Relaxed structures: Na2BaSi4

In Na2BaSi4, one Na atom in 8 (13-fold site) was replaced by Mg, Ca or Sr. All runs used one cell of 28 atoms, in which the atoms and the lattice relaxed.

Na2BaSi4 (Ima2), relaxed in PBE (GPAW):
{"group": "Ima2", "cell": {"a": 9.557, "b": 18.112, "c": 8.572}, "sites": [["Ba", "4a", 0, 0, 0], ["Ba", "4b", 0.25, 0.1672, 0.6685], ["Na", "4a", 0, 0, 0.4989], ["Na", "4b", 0.25, 0.6238, 0.8337], ["Na", "8c", 0.0342, 0.7255, 0.4975], ["Si", "4b", 0.25, 0.0463, 0.2757], ["Si", "4b", 0.25, 0.1354, 0.0604], ["Si", "4b", 0.25, 0.5261, 0.2204], ["Si", "4b", 0.25, 0.6182, 0.4254], ["Si", "8c", 0.1204, 0.1599, 0.2964], ["Si", "8c", 0.1214, 0.6404, 0.1876]]}

Mg substituting for Na (13-fold site) in Na2BaSi4 (Ima2), 1 in 8, spin-polarized, relaxed in PBE (GPAW):
28
Lattice="0 0.0193 8.5596 9.4808 0 0 4.7404 9.0806 4.3001" pbc="T T T"
Si 2.37 0.831 2.396
Si 3.616 2.888 2.556
Si 10.605 2.888 2.556
Na 7.111 2.282 2.778
Si 7.111 6.916 3.489
Na 4.816 0.062 4.245
Na 9.405 0.062 4.245
Ba 4.761 9.031 4.333
Ba 9.46 9.031 4.333
Na 5.148 5 4.383
Na 9.073 5 4.383
Si 11.851 6.597 4.845
Ba 2.37 3.079 5.746
Si 5.889 2.496 5.905
Si 8.333 2.496 5.905
Si 7.111 0.424 6.214
Si 11.851 8.235 6.664
Si 3.667 6.224 6.863
Si 10.555 6.224 6.863
Mg 7.111 7.092 7.47
Si 7.111 2.102 7.949
Na 5.099 4.116 8.462
Na 9.122 4.116 8.462
Si 2.37 2.452 9.094
Ba 11.851 6.02 10.03
Si 5.868 6.545 10.036
Si 8.353 6.545 10.036
Si 7.111 8.623 10.309

Ca substituting for Na (13-fold site) in Na2BaSi4 (Ima2), 1 in 8, spin-polarized, relaxed in PBE (GPAW):
28
Lattice="0 -0.0241 8.504 9.5546 0 0 4.7773 9.0175 4.2265" pbc="T T T"
Si 2.389 0.772 2.335
Si 3.624 2.832 2.539
Si 10.708 2.832 2.539
Na 7.166 2.248 2.781
Si 7.166 6.882 3.553
Na 4.81 0.064 4.235
Na 9.522 0.064 4.235
Na 5.099 4.947 4.202
Na 9.233 4.947 4.202
Ba 9.58 8.984 4.244
Ba 14.307 8.984 4.244
Si 11.943 6.551 4.784
Ba 2.389 3.068 5.72
Si 5.941 2.564 5.864
Si 8.391 2.564 5.864
Si 7.166 0.488 6.137
Si 11.943 8.157 6.628
Si 3.774 6.194 6.747
Si 10.558 6.194 6.747
Ca 7.166 6.727 7.118
Si 7.166 2.138 7.904
Na 5.025 3.995 8.485
Na 9.307 3.995 8.485
Si 2.389 2.377 9.013
Ba 11.943 6.002 9.879
Si 5.934 6.428 10.03
Si 8.398 6.428 10.03
Si 7.166 8.508 10.256

Sr substituting for Na (13-fold site) in Na2BaSi4 (Ima2), 1 in 8, relaxed in PBE (GPAW):
28
Lattice="0 -0.0326 8.5633 9.6927 0 0 4.8464 8.7924 4.2477" pbc="T T T"
Si 2.423 0.586 2.319
Si 3.652 2.658 2.598
Si 10.888 2.658 2.598
Na 7.27 2.329 2.851
Si 7.27 6.652 3.614
Na 5.015 4.856 4.104
Na 9.524 4.856 4.104
Na 4.835 0.042 4.258
Na 9.704 0.042 4.258
Si 12.116 6.466 4.753
Ba 2.423 2.964 5.78
Si 6.033 2.684 5.938
Si 8.506 2.684 5.938
Si 7.27 0.611 6.164
Si 12.116 8.07 6.611
Si 3.71 6.038 6.766
Si 10.829 6.038 6.766
Sr 7.27 5.966 6.971
Si 7.27 2.224 7.977
Na 4.963 3.842 8.66
Na 9.576 3.842 8.66
Si 2.423 2.237 9.113
Ba 12.116 5.922 9.928
Si 6.033 6.258 10.118
Si 8.506 6.258 10.118
Si 7.27 8.319 10.443
Ba 9.721 8.754 12.791
Ba 14.511 8.754 12.791
